Relaxed structures: CoNiSi2

Films of CoNiSi2 with (100) faces were cut to different thicknesses. Each has the bulk's composition, and bare surfaces. The in-plane lattice was held at the bulk's, and all atoms relaxed.

The (100) surface of CoNiSi2 (P21), 4.4 Å film, relaxed in r2SCAN (VASP):
8
Lattice="4.4192 0 0 0 4.4163 0 0 0 16.6029" pbc="T T F"
Si 2.737 3.995 6.904
Ni 0.495 0.443 6.978
Si 0.49 2.643 7.415
Co 2.691 1.752 7.604
Co 1.766 3.96 8.999
Si 3.966 0.435 9.188
Ni 3.962 2.651 9.625
Si 1.719 1.787 9.699

The (100) surface of CoNiSi2 (P21), 8.8 Å film, relaxed in r2SCAN (VASP):
16
Lattice="4.4192 0 0 0 4.4163 0 0 0 21.0164" pbc="T T F"
Si 2.993 3.883 6.596
Co 2.891 1.677 6.778
Si 0.762 2.57 6.938
Ni 0.669 0.458 7.779
Si 2.882 0.735 8.766
Ni 3.85 2.914 8.801
Si 0.76 1.585 10.066
Co 1.564 3.842 10.123
Co 2.911 1.634 10.893
Si 3.715 3.793 10.95
Ni 0.626 0.706 12.215
Si 1.593 2.944 12.251
Ni 3.807 2.666 13.238
Si 3.713 0.362 14.079
Co 1.584 3.885 14.238
Si 1.482 1.675 14.42

The (100) surface of CoNiSi2 (P21), 13.2 Å film, relaxed in r2SCAN (VASP):
24
Lattice="4.4192 0 0 0 4.4163 0 0 0 25.4298" pbc="T T F"
Si 3.049 3.868 6.515
Co 2.89 1.662 6.771
Si 0.766 2.553 6.906
Ni 0.64 0.459 7.808
Si 2.863 0.682 8.737
Ni 3.84 2.853 8.797
Si 0.762 1.552 10.035
Co 1.575 3.812 10.14
Si 3.761 3.78 10.883
Co 2.891 1.604 10.998
Ni 0.658 0.712 12.267
Si 1.576 2.959 12.286
Si 2.917 0.75 13.144
Ni 3.836 2.921 13.162
Co 1.602 3.812 14.431
Si 0.733 1.572 14.547
Co 2.919 1.604 15.29
Si 3.731 3.761 15.395
Ni 0.653 0.645 16.633
Si 1.631 2.89 16.693
Ni 3.854 2.667 17.621
Si 3.728 0.345 18.524
Co 1.603 3.87 18.658
Si 1.445 1.66 18.915
